Relaxed structures: RuCo7

A uniaxial stress strained RuCo7 along [010]. Positive strain is tensile. Indices refer to the conventional cell of the ordered crystal (Amm2). On the hexagonal axes of the simpler crystal in which Co and Ru aren't told apart, [010] is of the type <0001>. The atoms and the rest of the lattice relaxed, so that the only stress is the imposed one.

RuCo7 (Amm2), -1% uniaxial strain along [010], spin-polarized, relaxed in PBE (VASP):
{"group": "Amm2", "cell": {"a": 2.536, "b": 8.056, "c": 8.758}, "sites": [["Co", "2a", 0, 0, 0.214], ["Co", "2a", 0, 0, 0.7037], ["Co", "2b", 0.5, 0, 0.4577], ["Co", "4d", 0, 0.2446, 0.5432], ["Co", "4e", 0.5, 0.2473, 0.2895], ["Ru", "2b", 0.5, 0, 0.9592]]}

RuCo7 (Amm2), +1% uniaxial strain along [010], spin-polarized, relaxed in PBE (VASP):
{"group": "Amm2", "cell": {"a": 2.525, "b": 8.219, "c": 8.72}, "sites": [["Co", "2a", 0, 0, 0.2146], ["Co", "2a", 0, 0, 0.7032], ["Co", "2b", 0.5, 0, 0.458], ["Co", "4d", 0, 0.2445, 0.5428], ["Co", "4e", 0.5, 0.2471, 0.2896], ["Ru", "2b", 0.5, 0, 0.9594]]}

RuCo7 (Amm2), +2% uniaxial strain along [010], spin-polarized, relaxed in PBE (VASP):
{"group": "Amm2", "cell": {"a": 2.52, "b": 8.3, "c": 8.703}, "sites": [["Co", "2a", 0, 0, 0.2149], ["Co", "2a", 0, 0, 0.703], ["Co", "2b", 0.5, 0, 0.4582], ["Co", "4d", 0, 0.2445, 0.5426], ["Co", "4e", 0.5, 0.2471, 0.2897], ["Ru", "2b", 0.5, 0, 0.9595]]}

RuCo7 (Amm2), +2% uniaxial strain along [010], other dimensions held, spin-polarized, relaxed in PBE (VASP):
{"group": "Amm2", "cell": {"a": 2.53, "b": 8.3, "c": 8.738}, "sites": [["Co", "2a", 0, 0, 0.2147], ["Co", "2a", 0, 0, 0.7031], ["Co", "2b", 0.5, 0, 0.4581], ["Co", "4d", 0, 0.2445, 0.5426], ["Co", "4e", 0.5, 0.2471, 0.2896], ["Ru", "2b", 0.5, 0, 0.9595]]}
